Relaxed structures: CrIr3Ru2

A uniaxial stress strained CrIr3Ru2 along [010]. Positive strain is tensile. Indices refer to the conventional cell of the ordered crystal (Amm2). The atoms and the rest of the lattice relaxed, so that the only stress is the imposed one.

CrIr3Ru2 (Amm2), -0.5% uniaxial strain along [010], relaxed in r2SCAN (VASP):
{"group": "Amm2", "cell": {"a": 4.283, "b": 2.691, "c": 14.072}, "sites": [["Cr", "2a", 0, 0, 0.9979], ["Ir", "2a", 0, 0, 0.3386], ["Ir", "2a", 0, 0, 0.6645], ["Ir", "2b", 0.5, 0, 0.5531], ["Ru", "2b", 0.5, 0, 0.2226], ["Ru", "2b", 0.5, 0, 0.8917]]}

CrIr3Ru2 (Amm2), -0.5% uniaxial strain along [010], relaxed in PBEsol (VASP):
{"group": "Amm2", "cell": {"a": 4.264, "b": 2.677, "c": 13.995}, "sites": [["Cr", "2a", 0, 0, 0.9982], ["Ir", "2a", 0, 0, 0.3384], ["Ir", "2a", 0, 0, 0.6646], ["Ir", "2b", 0.5, 0, 0.5533], ["Ru", "2b", 0.5, 0, 0.2227], ["Ru", "2b", 0.5, 0, 0.8914]]}

CrIr3Ru2 (Amm2), -1% uniaxial strain along [010], relaxed in r2SCAN (VASP):
{"group": "Amm2", "cell": {"a": 4.287, "b": 2.678, "c": 14.089}, "sites": [["Cr", "2a", 0, 0, 0.9979], ["Ir", "2a", 0, 0, 0.3385], ["Ir", "2a", 0, 0, 0.6644], ["Ir", "2b", 0.5, 0, 0.5532], ["Ru", "2b", 0.5, 0, 0.2227], ["Ru", "2b", 0.5, 0, 0.8918]]}

CrIr3Ru2 (Amm2), -1% uniaxial strain along [010], relaxed in PBEsol (VASP):
{"group": "Amm2", "cell": {"a": 4.269, "b": 2.664, "c": 14.012}, "sites": [["Cr", "2a", 0, 0, 0.0018], ["Ir", "2a", 0, 0, 0.3355], ["Ir", "2a", 0, 0, 0.6617], ["Ir", "2b", 0.5, 0, 0.4467], ["Ru", "2b", 0.5, 0, 0.1085], ["Ru", "2b", 0.5, 0, 0.7772]]}

CrIr3Ru2 (Amm2), -1.5% uniaxial strain along [010], relaxed in r2SCAN (VASP):
{"group": "Amm2", "cell": {"a": 4.292, "b": 2.664, "c": 14.107}, "sites": [["Cr", "2a", 0, 0, 0.9979], ["Ir", "2a", 0, 0, 0.3385], ["Ir", "2a", 0, 0, 0.6643], ["Ir", "2b", 0.5, 0, 0.5533], ["Ru", "2b", 0.5, 0, 0.2228], ["Ru", "2b", 0.5, 0, 0.8919]]}

CrIr3Ru2 (Amm2), -1.5% uniaxial strain along [010], relaxed in PBEsol (VASP):
{"group": "Amm2", "cell": {"a": 4.273, "b": 2.651, "c": 14.03}, "sites": [["Cr", "2a", 0, 0, 0.9981], ["Ir", "2a", 0, 0, 0.3383], ["Ir", "2a", 0, 0, 0.6644], ["Ir", "2b", 0.5, 0, 0.5534], ["Ru", "2b", 0.5, 0, 0.2229], ["Ru", "2b", 0.5, 0, 0.8916]]}

CrIr3Ru2 (Amm2), -1.5% uniaxial strain along [010], other dimensions held, relaxed in r2SCAN (VASP):
{"group": "Amm2", "cell": {"a": 4.278, "b": 2.664, "c": 14.055}, "sites": [["Cr", "2a", 0, 0, 0.998], ["Ir", "2a", 0, 0, 0.3385], ["Ir", "2a", 0, 0, 0.6644], ["Ir", "2b", 0.5, 0, 0.5533], ["Ru", "2b", 0.5, 0, 0.2228], ["Ru", "2b", 0.5, 0, 0.8918]]}

CrIr3Ru2 (Amm2), -1.5% uniaxial strain along [010], other dimensions held, relaxed in PBEsol (VASP):
{"group": "Amm2", "cell": {"a": 4.26, "b": 2.651, "c": 13.978}, "sites": [["Cr", "2a", 0, 0, 0.9982], ["Ir", "2a", 0, 0, 0.3383], ["Ir", "2a", 0, 0, 0.6644], ["Ir", "2b", 0.5, 0, 0.5534], ["Ru", "2b", 0.5, 0, 0.2228], ["Ru", "2b", 0.5, 0, 0.8915]]}
